Sr2TiO4 (Pbam)

Sr2TiO4 was modelled from Sr2HfO4 (Pbam) by replacing Hf by Ti.

Our DFT code relaxed the cell in r2SCAN, with our DFT code's soft PAW datasets, plane waves to 500 eV, Gaussian smearing of 0.02 eV. That geometry also served for G0W0@PBEsol (VASP). A copy was also relaxed with PBEsol (our DFT code).

Computing times, on virtual CPUs of a shared AMD EPYC server
Method | k-points | One run
r2SCAN (our DFT code) | 5×3×8 | 57 s on 1 CPU
PBEsol (our DFT code) | 5×3×8 | 35 s on 1 CPU
r2SCAN+rVV10 (our DFT code) | 5×3×8 | 34 s on 1 CPU
HSE06 (our DFT code) | 3×2×5 | 62 s on 1 CPU
r2SCAN0+SOC (our DFT code) | 3×2×5 | 3.8 min on 4 CPUs
G0W0@PBEsol (VASP) | 2×1×4 | not given
evGW0@r2SCAN (VASP) | 2×1×3 | not given
G0W0+BSE (VASP) | 4×2×7 | not given
One run is the wall time to compute the 14-atom cell from scratch, at fixed geometry with those k-points, plus any analysis of its bands, orbitals and charges, which differs between methods. The time of a method with +BSE in its name includes its semilocal bands and screening, but not the run whose gap it borrows.

A machine-learned potential finds that this structure, once disturbed, distorts and gains at least 94 meV per atom. The G0W0@PBEsol gap is rough, as its basis and k-mesh aren't fully converged.

Property | r2SCAN | G0W0@PBEsol | PBEsol
Band gap (eV) | 3.07 | 4.50 | 2.65
Formation energy (eV/atom) | −3.198 | n/a | −3.018
Volume per atom (Å³) | 13.79 | n/a | 13.52
Bulk modulus (GPa) | n/a | n/a | 122
Harmonic-mean electron mass (m_e) | 1.840 | n/a | 1.573
Harmonic-mean hole mass (m_e) | 1.24 | n/a | 1.14

In r2SCAN the gap is direct; the valence edge is mainly O p; the conduction edge is mainly Ti d. The self-consistent evGW0@r2SCAN in the program VASP gives a band gap of 5.01 eV. TASK in the program VASP has no result, as it failed a test of convergence. Excitons were added by the Bethe-Salpeter equation (G0W0+BSE, in VASP), on PBEsol bands moved rigidly to the gap of G0W0@PBEsol. In tests, such excitons' binding energies lay up to 35% above those of published calculations. The ions are held still. In a polar crystal their screening weakens the real binding, at times severalfold if it is well under 1 eV. The equation's k-mesh and limited bands can put its refractive index 5% off, or 10% near the absorption edge. Too narrow a borrowed gap puts the excitons too low by as much, and an index too high. In G0W0+BSE, the lowest direct exciton's binding energy is 0.80 eV, the lowest bright exciton's energy is 3.89 eV and the mean refractive index at 589 nm is 2.18. The binding energy counts from the smallest direct gap, and that exciton is dark or weak.

A sample of this composition has been made, with a cell that fits I4/mmm (Yang et al., 2023).

At 0 K, PBEsol finds it unstable, with imaginary vibration at the zone centre (down to 279i cm⁻¹).

data_Sr2TiO4
_symmetry_space_group_name_H-M 'Pbam'
_symmetry_Int_Tables_number 55
_cell_length_a 6.019
_cell_length_b 9.858
_cell_length_c 3.253
_cell_angle_alpha 90
_cell_angle_beta 90
_cell_angle_gamma 90
loop_
_atom_site_label
_atom_site_fract_x
_atom_site_fract_y
_atom_site_fract_z
O1 0.2046 0.049 0
O2 0.3779 0.3215 0.5
Sr1 0.0746 0.3209 0
Ti1 0 0 0.5